Relaxed structures: MoSi2

In MoSi2, every Mo atom was replaced by V, Nb, Ta or W. Each began in the structure of MoSi2, and the atoms and the lattice relaxed within its symmetry.

VSi2 (I4/mmm), relaxed in PBEsol (Quantum ESPRESSO):
{"group": "I4/mmm", "cell": {"a": 3.11, "c": 7.753}, "sites": [["Si", "4e", 0, 0, 0.3356], ["V", "2a", 0, 0, 0]]}

VSi2 (I4/mmm), held on the lattice of MoSi2, relaxed in PBEsol (Quantum ESPRESSO):
{"group": "I4/mmm", "cell": {"a": 3.189, "c": 7.817}, "sites": [["Si", "4e", 0, 0, 0.3358], ["V", "2a", 0, 0, 0]]}
